Relaxed structures: Rb2K2AuBr2Cl

In Rb2K2AuBr2Cl, every K atom was replaced by Na or Cs. Each began in the structure of Rb2K2AuBr2Cl, and the atoms and the lattice relaxed within its symmetry.

Rb2K2AuBr2Cl (P2/m), relaxed in vdW-DF3-opt2 (Quantum ESPRESSO):
{"group": "P2/m", "cell": {"a": 8.153, "b": 4.689, "c": 8.183, "beta": 109.46}, "sites": [["Au", "1a", 0, 0, 0], ["Br", "1e", 0.5, 0.5, 0], ["Br", "1g", 0.5, 0, 0.5], ["Cl", "1f", 0, 0.5, 0.5], ["K", "2n", 0.2504, 0.5, 0.2581], ["Rb", "2m", 0.2413, 0, 0.741]]}

Rb2K2AuBr2Cl (P2/m), relaxed in LDA (SIESTA):
{"group": "P2/m", "cell": {"a": 7.97, "b": 4.551, "c": 7.979, "beta": 109.22}, "sites": [["Au", "1a", 0, 0, 0], ["Br", "1e", 0.5, 0.5, 0], ["Br", "1g", 0.5, 0, 0.5], ["Cl", "1f", 0, 0.5, 0.5], ["K", "2n", 0.2513, 0.5, 0.2585], ["Rb", "2m", 0.2413, 0, 0.741]]}

Rb2Na2AuBr2Cl (P2/m), unstable to distortion according to a learned potential, relaxed in PBEsol (Quantum ESPRESSO):
{"group": "P2/m", "cell": {"a": 7.899, "b": 4.486, "c": 7.937, "beta": 109.91}, "sites": [["Au", "1a", 0, 0, 0], ["Br", "1e", 0.5, 0.5, 0], ["Br", "1g", 0.5, 0, 0.5], ["Cl", "1f", 0, 0.5, 0.5], ["Na", "2n", 0.2584, 0.5, 0.2537], ["Rb", "2m", 0.238, 0, 0.7399]]}

Rb2Na2AuBr2Cl (P2/m), unstable to distortion according to a learned potential, relaxed in r2SCAN (VASP):
{"group": "P2/m", "cell": {"a": 7.982, "b": 4.535, "c": 7.992, "beta": 110.03}, "sites": [["Au", "1a", 0, 0, 0], ["Br", "1e", 0.5, 0.5, 0], ["Br", "1g", 0.5, 0, 0.5], ["Cl", "1f", 0, 0.5, 0.5], ["Na", "2n", 0.259, 0.5, 0.2534], ["Rb", "2m", 0.2378, 0, 0.7399]]}

Rb2Na2AuBr2Cl (P2/m), unstable to distortion according to a learned potential, relaxed in vdW-DF3-opt2 (Quantum ESPRESSO):
{"group": "P2/m", "cell": {"a": 7.931, "b": 4.502, "c": 7.953, "beta": 110.02}, "sites": [["Au", "1a", 0, 0, 0], ["Br", "1e", 0.5, 0.5, 0], ["Br", "1g", 0.5, 0, 0.5], ["Cl", "1f", 0, 0.5, 0.5], ["Na", "2n", 0.2587, 0.5, 0.2527], ["Rb", "2m", 0.2381, 0, 0.7392]]}

Rb2Na2AuBr2Cl (P2/m), unstable to distortion according to a learned potential, relaxed in LDA (SIESTA):
{"group": "P2/m", "cell": {"a": 7.751, "b": 4.382, "c": 7.768, "beta": 109.86}, "sites": [["Au", "1a", 0, 0, 0], ["Br", "1e", 0.5, 0.5, 0], ["Br", "1g", 0.5, 0, 0.5], ["Cl", "1f", 0, 0.5, 0.5], ["Na", "2n", 0.2557, 0.5, 0.2536], ["Rb", "2m", 0.2396, 0, 0.7393]]}

Cs2Rb2AuBr2Cl (P2/m), relaxed in PBEsol (Quantum ESPRESSO):
{"group": "P2/m", "cell": {"a": 8.503, "b": 4.902, "c": 8.533, "beta": 109.43}, "sites": [["Au", "1a", 0, 0, 0], ["Br", "1e", 0.5, 0.5, 0], ["Br", "1g", 0.5, 0, 0.5], ["Cl", "1f", 0, 0.5, 0.5], ["Cs", "2n", 0.2427, 0.5, 0.2519], ["Rb", "2m", 0.245, 0, 0.7415]]}

Cs2Rb2AuBr2Cl (P2/m), relaxed in r2SCAN (VASP):
{"group": "P2/m", "cell": {"a": 8.643, "b": 4.988, "c": 8.665, "beta": 109.35}, "sites": [["Au", "1a", 0, 0, 0], ["Br", "1e", 0.5, 0.5, 0], ["Br", "1g", 0.5, 0, 0.5], ["Cl", "1f", 0, 0.5, 0.5], ["Cs", "2n", 0.2437, 0.5, 0.2529], ["Rb", "2m", 0.2449, 0, 0.7414]]}

Cs2Rb2AuBr2Cl (P2/m), relaxed in vdW-DF3-opt2 (Quantum ESPRESSO):
{"group": "P2/m", "cell": {"a": 8.532, "b": 4.921, "c": 8.554, "beta": 109.41}, "sites": [["Au", "1a", 0, 0, 0], ["Br", "1e", 0.5, 0.5, 0], ["Br", "1g", 0.5, 0, 0.5], ["Cl", "1f", 0, 0.5, 0.5], ["Cs", "2n", 0.2435, 0.5, 0.2529], ["Rb", "2m", 0.2445, 0, 0.7408]]}

Cs2Rb2AuBr2Cl (P2/m), relaxed in LDA (SIESTA):
{"group": "P2/m", "cell": {"a": 8.323, "b": 4.765, "c": 8.323, "beta": 109.19}, "sites": [["Au", "1a", 0, 0, 0], ["Br", "1e", 0.5, 0.5, 0], ["Br", "1g", 0.5, 0, 0.5], ["Cl", "1f", 0, 0.5, 0.5], ["Cs", "2n", 0.2426, 0.5, 0.2519], ["Rb", "2m", 0.2437, 0, 0.7417]]}
